Relaxed structures: Cs2KNiF6

In Cs2KNiF6, one Cs atom in 8 was replaced by Rb, Sr or Ba. All runs used one cell of 40 atoms, in which the atoms and the lattice relaxed.

Cs2KNiF6 (Fm-3m), spin-polarized, relaxed in r2SCAN+rVV10 (doubtful):
{"group": "Fm-3m", "cell": {"a": 8.84}, "sites": [["Cs", "8c", 0.25, 0.25, 0.25], ["F", "24e", 0, 0, 0.2875], ["K", "4a", 0, 0, 0], ["Ni", "4b", 0, 0, 0.5]]}

Rb substituting for Cs in Cs2KNiF6 (Fm-3m), 1 in 8, spin-polarized, relaxed in r2SCAN:
{"group": "P-43m", "cell": {"a": 8.941}, "sites": [["Cs", "1b", 0.5, 0.5, 0.5], ["Cs", "3c", 0, 0.5, 0.5], ["Cs", "3d", 0, 0, 0.5], ["F", "12i", 0.0343, 0.2473, 0.7527], ["F", "12i", 0.2483, 0.2483, 0.5379], ["K", "4e", 0.2508, 0.2508, 0.2508], ["Ni", "4e", 0.2479, 0.2479, 0.7521], ["Rb", "1a", 0, 0, 0]]}

Rb substituting for Cs in Cs2KNiF6 (Fm-3m), 1 in 8, spin-polarized, relaxed in PBEsol (doubtful):
{"group": "P-43m", "cell": {"a": 8.85}, "sites": [["Cs", "1b", 0.5, 0.5, 0.5], ["Cs", "3c", 0, 0.5, 0.5], ["Cs", "3d", 0, 0, 0.5], ["F", "12i", 0.0358, 0.2473, 0.7527], ["F", "12i", 0.2488, 0.2488, 0.5388], ["K", "4e", 0.2504, 0.2504, 0.2504], ["Ni", "4e", 0.2483, 0.2483, 0.7517], ["Rb", "1a", 0, 0, 0]]}

Rb substituting for Cs in Cs2KNiF6 (Fm-3m), 1 in 8, spin-polarized, relaxed in r2SCAN+rVV10:
{"group": "P-43m", "cell": {"a": 8.869}, "sites": [["Cs", "1b", 0.5, 0.5, 0.5], ["Cs", "3c", 0, 0.5, 0.5], ["Cs", "3d", 0, 0, 0.5], ["F", "12i", 0.0331, 0.2471, 0.7529], ["F", "12i", 0.2483, 0.2483, 0.5369], ["K", "4e", 0.2511, 0.2511, 0.2511], ["Ni", "4e", 0.2477, 0.2477, 0.7523], ["Rb", "1a", 0, 0, 0]]}

Sr substituting for Cs in Cs2KNiF6 (Fm-3m), 1 in 8, spin-polarized, relaxed in r2SCAN (doubtful: the result may have an error that comes from the set-up or the analysis):
40
Lattice="-8.8326 -0.1096 -0.0371 0.0366 0.0366 9.056 0.1096 8.8326 0.0371" pbc="T T T"
Ni -4.555 0.039 0.047
F -6.509 0.087 -0.011
F -8.645 2.222 -0.011
Ni -8.692 4.177 0.047
F -4.679 1.975 0.083
F -6.756 4.052 0.083
F -1.776 4.319 0.136
F -4.413 6.955 0.136
F -2.64 0.057 0.182
F -8.675 6.091 0.182
Sr -6.745 1.986 1.653
F -4.838 0.245 2.037
F -8.486 3.894 2.037
Cs -2.214 2.214 2.249
Cs -6.517 6.517 2.249
Cs -2.17 6.561 2.238
F -8.458 0.274 2.41
F -4.438 4.294 2.527
F -1.752 0.057 4.316
F -8.675 6.979 4.316
Ni -8.763 -0.032 4.428
K -4.38 0 4.544
K -8.732 4.351 4.544
Ni -4.339 4.393 4.522
F -2.506 4.409 4.482
F -4.323 6.226 4.482
F -6.95 -0.043 4.563
F -8.774 1.782 4.563
F -4.334 2.572 4.569
F -6.16 4.397 4.569
F -4.275 4.457 6.516
F 0.013 8.744 6.48
Cs -6.559 2.173 6.706
Cs -2.154 2.218 6.873
Cs -6.514 6.578 6.873
Cs -2.124 6.608 6.88
F -4.389 0.021 7.132
F -8.71 4.342 7.132
K -4.251 4.48 9.045
K -0.014 8.717 9.029

Sr substituting for Cs in Cs2KNiF6 (Fm-3m), 1 in 8, spin-polarized, relaxed in PBEsol (doubtful: the result may have an error that comes from the set-up or the analysis):
40
Lattice="-8.8265 -0.1526 -0.0462 0.0462 0.0462 9.0072 0.1526 8.8265 0.0462" pbc="T T T"
Ni -4.555 0.01 0.029
Ni -8.672 4.128 0.029
K -4.273 4.409 0.011
F -4.69 1.957 0.072
F -6.725 3.992 0.072
F -1.774 4.311 0.129
F -4.371 6.908 0.129
F -2.637 0.04 0.221
F -8.642 6.046 0.221
Sr -6.774 1.908 1.54
F -4.894 0.215 2.011
F -8.467 3.788 2.011
Cs -2.182 2.216 2.234
Cs -6.466 6.501 2.234
Cs -2.14 6.542 2.223
F -8.421 0.261 2.386
F -4.308 4.374 2.558
F -1.761 0.051 4.249
F -8.631 6.921 4.249
Ni -8.77 -0.088 4.405
K -4.386 0.011 4.499
F -4.269 2.587 4.546
K -8.671 4.296 4.499
F -6.095 4.413 4.546
Ni -4.273 4.409 4.522
F -2.441 4.421 4.507
F -4.262 6.241 4.507
F 0.04 1.876 4.641
F -6.807 8.722 4.641
F -4.244 4.438 6.488
F -0.013 8.669 6.467
Cs -6.519 2.164 6.651
Cs -2.124 2.202 6.848
Cs -6.48 6.558 6.848
Cs -2.099 6.583 6.878
F -4.344 0.017 7.072
F -8.665 4.338 7.072
F -6.479 0.092 8.922
F -8.59 2.204 8.922
K 0.021 8.703 8.995

Sr substituting for Cs in Cs2KNiF6 (Fm-3m), 1 in 8, spin-polarized, relaxed in HSE06:
40
Lattice="-8.9299 -0.1519 -0.0503 0.0501 0.0501 9.1491 0.1519 8.9299 0.0503" pbc="T T T"
Ni -4.611 0.012 0.031
Ni -8.774 4.175 0.031
K -4.327 4.459 0.016
F -4.752 1.955 0.07
F -6.831 4.034 0.07
F -1.765 4.357 0.141
F -4.429 7.021 0.141
F -2.696 0.049 0.223
F -8.737 6.091 0.223
Sr -6.869 1.917 1.55
F -4.954 0.223 2.016
F -8.563 3.833 2.016
Cs -2.231 2.247 2.276
Cs -6.539 6.555 2.276
Cs -2.169 6.617 2.269
F -8.514 0.272 2.44
F -4.349 4.437 2.595
F -1.745 0.06 4.309
F -8.726 7.041 4.309
Ni -8.867 -0.081 4.473
K -4.449 0.023 4.562
F -4.315 2.651 4.623
K -8.763 4.338 4.562
F -6.135 4.471 4.623
Ni -4.317 4.469 4.595
F -2.49 4.479 4.577
F -4.308 6.296 4.577
F 0.043 1.872 4.718
F -6.914 8.83 4.718
F -0.012 8.774 6.546
F -4.282 4.504 6.6
Cs -6.586 2.2 6.748
Cs -2.156 2.241 6.947
Cs -6.545 6.63 6.947
Cs -2.128 6.659 6.962
F -4.405 0.027 7.215
F -8.759 4.381 7.215
F -6.533 0.096 9.071
F -8.691 2.253 9.071
K 0.018 8.804 9.13

Sr substituting for Cs in Cs2KNiF6 (Fm-3m), 1 in 8, spin-polarized, relaxed in HSEsol:
40
Lattice="-8.7774 -0.1389 -0.0433 0.0431 0.0431 8.9808 0.1389 8.7774 0.0433" pbc="T T T"
Ni -4.53 0.019 0.036
Ni -8.628 4.117 0.036
K -4.253 4.393 0.005
F -4.662 1.94 0.074
F -6.707 3.985 0.074
F -1.751 4.287 0.134
F -4.36 6.895 0.134
F -2.635 0.049 0.215
F -8.598 6.012 0.215
Sr -6.732 1.915 1.562
F -4.852 0.222 1.994
F -8.425 3.795 1.994
Cs -2.192 2.209 2.234
Cs -6.438 6.454 2.234
Cs -2.144 6.503 2.222
F -8.377 0.269 2.399
F -4.313 4.334 2.532
F -1.731 0.057 4.234
F -8.59 6.916 4.234
Ni -8.716 -0.07 4.392
K -4.362 0.011 4.49
F -4.262 2.582 4.536
K -8.635 4.285 4.49
F -6.064 4.385 4.536
Ni -4.265 4.382 4.503
F -2.456 4.393 4.479
F -4.253 6.191 4.479
F -6.931 -0.087 4.576
F 0.044 1.855 4.619
F -0.015 8.632 6.426
F -4.224 4.422 6.475
Cs -6.485 2.161 6.632
Cs -2.125 2.2 6.818
Cs -6.447 6.522 6.818
Cs -2.101 6.546 6.836
F -4.336 0.022 7.075
F -8.624 4.31 7.075
F -6.43 0.098 8.919
F -8.549 2.216 8.919
K 0.008 8.655 8.961

Ba substituting for Cs in Cs2KNiF6 (Fm-3m), 1 in 8, spin-polarized, relaxed in r2SCAN:
{"group": "P-43m", "cell": {"a": 8.908}, "sites": [["Ba", "1a", 0, 0, 0], ["Cs", "1b", 0.5, 0.5, 0.5], ["Cs", "3c", 0, 0.5, 0.5], ["Cs", "3d", 0, 0, 0.5], ["F", "12i", 0.0237, 0.2334, 0.7666], ["F", "12i", 0.2426, 0.2426, 0.543], ["K", "4e", 0.2578, 0.2578, 0.2578], ["Ni", "4e", 0.2408, 0.2408, 0.7592]]}

Ba substituting for Cs in Cs2KNiF6 (Fm-3m), 1 in 8, spin-polarized, relaxed in PBEsol (doubtful):
{"group": "P-43m", "cell": {"a": 8.822}, "sites": [["Ba", "1a", 0, 0, 0], ["Cs", "1b", 0.5, 0.5, 0.5], ["Cs", "3c", 0, 0.5, 0.5], ["Cs", "3d", 0, 0, 0.5], ["F", "12i", 0.024, 0.2329, 0.7671], ["F", "12i", 0.2429, 0.2429, 0.5436], ["K", "4e", 0.2581, 0.2581, 0.2581], ["Ni", "4e", 0.2403, 0.2403, 0.7597]]}

Ba substituting for Cs in Cs2KNiF6 (Fm-3m), 1 in 8, spin-polarized, relaxed in r2SCAN+rVV10:
{"group": "P-43m", "cell": {"a": 8.839}, "sites": [["Ba", "1a", 0, 0, 0], ["Cs", "1b", 0.5, 0.5, 0.5], ["Cs", "3c", 0, 0.5, 0.5], ["Cs", "3d", 0, 0, 0.5], ["F", "12i", 0.0228, 0.2335, 0.7665], ["F", "12i", 0.2427, 0.2427, 0.5421], ["K", "4e", 0.2582, 0.2582, 0.2582], ["Ni", "4e", 0.2408, 0.2408, 0.7592]]}
